Relaxed structures: TaMo3

In TaMo3, a fraction x of the Ta atoms was replaced by Ti. Every composition used one cell of 12 atoms with 3 of these sites, and the atoms and the lattice relaxed.

TaMo3 (Immm), relaxed in OFR2 (VASP):
{"group": "Immm", "cell": {"a": 4.481, "b": 4.486, "c": 6.337}, "sites": [["Mo", "2c", 0, 0, 0.5], ["Mo", "4j", 0, 0.5, 0.2499], ["Ta", "2a", 0, 0, 0]]}

TaMo3 (Immm), relaxed in r2SCAN+SOC (our DFT code):
{"group": "Immm", "cell": {"a": 4.498, "b": 4.505, "c": 6.364}, "sites": [["Mo", "2c", 0, 0, 0.5], ["Mo", "4j", 0, 0.5, 0.2499], ["Ta", "2a", 0, 0, 0]]}

TaMo3 (Immm), relaxed in HSE12s (our DFT code):
{"group": "Immm", "cell": {"a": 4.475, "b": 4.481, "c": 6.331}, "sites": [["Mo", "2c", 0, 0, 0.5], ["Mo", "4j", 0, 0.5, 0.25], ["Ta", "2a", 0, 0, 0]]}

Ta2TiMo9 (Immm), relaxed in PBEsol (our DFT code):
{"group": "Immm", "cell": {"a": 4.456, "b": 6.298, "c": 13.359}, "sites": [["Mo", "2d", 0, 0.5, 0], ["Mo", "4h", 0, 0.2517, 0.5], ["Mo", "4j", 0, 0.5, 0.3342], ["Mo", "8l", 0, 0.2492, 0.1661], ["Ta", "4i", 0, 0, 0.3336], ["Ti", "2a", 0, 0, 0]]}

Ta2TiMo9 (Immm), relaxed in OFR2 (VASP):
{"group": "Immm", "cell": {"a": 4.467, "b": 6.314, "c": 13.399}, "sites": [["Mo", "2d", 0, 0.5, 0], ["Mo", "4h", 0, 0.2514, 0.5], ["Mo", "4j", 0, 0.5, 0.3343], ["Mo", "8l", 0, 0.2493, 0.1662], ["Ta", "4i", 0, 0, 0.3335], ["Ti", "2a", 0, 0, 0]]}

Ta2TiMo9 (Immm), relaxed in r2SCAN+SOC (our DFT code):
{"group": "Immm", "cell": {"a": 4.484, "b": 6.339, "c": 13.458}, "sites": [["Mo", "2d", 0, 0.5, 0], ["Mo", "4h", 0, 0.2512, 0.5], ["Mo", "4j", 0, 0.5, 0.3342], ["Mo", "8l", 0, 0.2493, 0.1663], ["Ta", "4i", 0, 0, 0.3335], ["Ti", "2a", 0, 0, 0]]}

Ta2TiMo9 (Immm), relaxed in HSE12s (our DFT code):
{"group": "Immm", "cell": {"a": 4.461, "b": 6.301, "c": 13.38}, "sites": [["Mo", "2d", 0, 0.5, 0], ["Mo", "4h", 0, 0.2513, 0.5], ["Mo", "4j", 0, 0.5, 0.3346], ["Mo", "8l", 0, 0.2493, 0.1662], ["Ta", "4i", 0, 0, 0.3335], ["Ti", "2a", 0, 0, 0]]}

Ta2TiMo9 (Immm), relaxed in HSE06 (our DFT code):
{"group": "Immm", "cell": {"a": 4.466, "b": 6.31, "c": 13.4}, "sites": [["Mo", "2d", 0, 0.5, 0], ["Mo", "4h", 0, 0.2514, 0.5], ["Mo", "4j", 0, 0.5, 0.3344], ["Mo", "8l", 0, 0.2492, 0.1662], ["Ta", "4i", 0, 0, 0.3335], ["Ti", "2a", 0, 0, 0]]}

TaTi2Mo9 (Immm), relaxed in PBEsol (our DFT code):
{"group": "Immm", "cell": {"a": 4.433, "b": 6.273, "c": 13.309}, "sites": [["Mo", "2c", 0, 0, 0.5], ["Mo", "4g", 0, 0.2518, 0], ["Mo", "4i", 0, 0, 0.1676], ["Mo", "8l", 0, 0.249, 0.3327], ["Ta", "2b", 0, 0.5, 0.5], ["Ti", "4j", 0, 0.5, 0.1669]]}

TaTi2Mo9 (Immm), relaxed in r2SCAN+SOC (our DFT code):
{"group": "Immm", "cell": {"a": 4.467, "b": 6.317, "c": 13.394}, "sites": [["Mo", "2c", 0, 0, 0.5], ["Mo", "4g", 0, 0.2512, 0], ["Mo", "4i", 0, 0, 0.1675], ["Mo", "8l", 0, 0.2492, 0.3328], ["Ta", "2b", 0, 0.5, 0.5], ["Ti", "4j", 0, 0.5, 0.1669]]}

TiMo3 (Immm), relaxed in r2SCAN (our DFT code):
{"group": "Immm", "cell": {"a": 4.442, "b": 4.45, "c": 6.293}, "sites": [["Mo", "2c", 0, 0, 0.5], ["Mo", "4j", 0, 0.5, 0.2497], ["Ti", "2a", 0, 0, 0]]}

TiMo3 (Immm), relaxed in PBEsol (our DFT code):
{"group": "Immm", "cell": {"a": 4.412, "b": 4.414, "c": 6.249}, "sites": [["Mo", "2c", 0, 0, 0.5], ["Mo", "4j", 0, 0.5, 0.2502], ["Ti", "2a", 0, 0, 0]]}

TiMo3 (Immm), relaxed in r2SCAN+SOC (our DFT code):
{"group": "Immm", "cell": {"a": 4.441, "b": 4.45, "c": 6.295}, "sites": [["Mo", "2c", 0, 0, 0.5], ["Mo", "4j", 0, 0.5, 0.2496], ["Ti", "2a", 0, 0, 0]]}
